Relaxed structures: ZrTiSi

Films of ZrTiSi with (001) faces were cut to different thicknesses. Each has the bulk's composition, and bare surfaces. Indices refer to the conventional cell of the ordered crystal (I4/mmm). The in-plane lattice was held at the bulk's, and all atoms relaxed.

ZrTiSi (I4/mmm), relaxed in r2SCAN+SOC:
{"group": "I4/mmm", "cell": {"a": 3.779, "c": 14.754}, "sites": [["Si", "4e", 0, 0, 0.3699], ["Ti", "4c", 0, 0.5, 0], ["Zr", "4e", 0, 0, 0.1783]]}

The (001) surface of ZrTiSi (I4/mmm), 7.3 Å film, relaxed in r2SCAN:
6
Lattice="3.7785 0 0 0 3.7785 0 0 0 18.2578" pbc="T T F"
Zr 1.889 1.889 6.637
Si 0 0 7.217
Ti 1.889 0 9.129
Ti 0 1.889 9.129
Si 0 0 11.041
Zr 1.889 1.889 11.621

The (001) surface of ZrTiSi (I4/mmm), 7.3 Å film, relaxed in PBEsol:
6
Lattice="3.7346 0 0 0 3.7346 0 0 0 18.2578" pbc="T T F"
Zr 1.867 1.867 6.639
Si 0 0 7.23
Ti 1.867 0 9.129
Ti 0 1.867 9.129
Si 0 0 11.028
Zr 1.867 1.867 11.618

The (001) surface of ZrTiSi (I4/mmm), 7.3 Å film, relaxed in r2SCAN+SOC:
6
Lattice="3.7788 0 0 0 3.7788 0 0 0 18.2578" pbc="T T F"
Zr 1.889 1.889 6.638
Si 0 0 7.216
Ti 1.889 0 9.129
Ti 0 1.889 9.129
Si 0 0 11.041
Zr 1.889 1.889 11.62

The (001) surface of ZrTiSi (I4/mmm), 14.7 Å film, relaxed in r2SCAN:
12
Lattice="3.7785 0 0 0 3.7785 0 0 0 25.5986" pbc="T T F"
Zr 1.889 1.889 6.653
Si 0 0 7.208
Ti 1.889 0 9.085
Ti 0 1.889 9.085
Si 0 0 11.039
Zr 1.889 1.889 11.739
Zr 0 0 13.859
Si 1.889 1.889 14.56
Ti 1.889 0 16.513
Ti 0 1.889 16.513
Si 1.889 1.889 18.391
Zr 0 0 18.946

The (001) surface of ZrTiSi (I4/mmm), 14.7 Å film, relaxed in PBEsol:
12
Lattice="3.7346 0 0 0 3.7346 0 0 0 25.5986" pbc="T T F"
Zr 1.867 1.867 6.67
Si 0 0 7.239
Ti 1.867 0 9.111
Ti 0 1.867 9.111
Si 0 0 11.057
Zr 1.867 1.867 11.752
Zr 0 0 13.847
Si 1.867 1.867 14.542
Ti 1.867 0 16.488
Ti 0 1.867 16.488
Si 1.867 1.867 18.359
Zr 0 0 18.928

The (001) surface of ZrTiSi (I4/mmm), 14.7 Å film, relaxed in r2SCAN+SOC:
12
Lattice="3.7788 0 0 0 3.7788 0 0 0 25.5986" pbc="T T F"
Zr 1.889 1.889 6.653
Si 0 0 7.208
Ti 1.889 0 9.086
Ti 0 1.889 9.086
Si 0 0 11.039
Zr 1.889 1.889 11.74
Zr 0 0 13.859
Si 1.889 1.889 14.559
Ti 1.889 0 16.512
Ti 0 1.889 16.512
Si 1.889 1.889 18.39
Zr 0 0 18.945

The (001) surface of ZrTiSi (I4/mmm), 22.0 Å film, relaxed in r2SCAN:
18
Lattice="3.7785 0 0 0 3.7785 0 0 0 32.9394" pbc="T T F"
Zr 1.889 1.889 6.632
Si 0 0 7.19
Ti 1.889 0 9.069
Ti 0 1.889 9.069
Si 0 0 11.017
Zr 1.889 1.889 11.72
Zr 0 0 13.84
Si 1.889 1.889 14.545
Ti 1.889 0 16.47
Ti 0 1.889 16.47
Si 1.889 1.889 18.395
Zr 0 0 19.099
Zr 1.889 1.889 21.219
Si 0 0 21.922
Ti 1.889 0 23.871
Ti 0 1.889 23.871
Si 0 0 25.749
Zr 1.889 1.889 26.308

The (001) surface of ZrTiSi (I4/mmm), 22.0 Å film, relaxed in PBEsol:
18
Lattice="3.7346 0 0 0 3.7346 0 0 0 32.9394" pbc="T T F"
Zr 1.867 1.867 6.669
Si 0 0 7.243
Ti 1.867 0 9.114
Ti 0 1.867 9.114
Si 0 0 11.056
Zr 1.867 1.867 11.751
Zr 0 0 13.845
Si 1.867 1.867 14.548
Ti 1.867 0 16.47
Ti 0 1.867 16.47
Si 1.867 1.867 18.391
Zr 0 0 19.094
Zr 1.867 1.867 21.188
Si 0 0 21.884
Ti 1.867 0 23.825
Ti 0 1.867 23.825
Si 0 0 25.696
Zr 1.867 1.867 26.27

The (001) surface of ZrTiSi (I4/mmm), 22.0 Å film, relaxed in r2SCAN+SOC:
18
Lattice="3.7788 0 0 0 3.7788 0 0 0 32.9394" pbc="T T F"
Zr 1.889 1.889 6.633
Si 0 0 7.191
Ti 1.889 0 9.07
Ti 0 1.889 9.07
Si 0 0 11.018
Zr 1.889 1.889 11.721
Zr 0 0 13.84
Si 1.889 1.889 14.545
Ti 1.889 0 16.47
Ti 0 1.889 16.47
Si 1.889 1.889 18.394
Zr 0 0 19.1
Zr 1.889 1.889 21.219
Si 0 0 21.922
Ti 1.889 0 23.87
Ti 0 1.889 23.87
Si 0 0 25.749
Zr 1.889 1.889 26.306
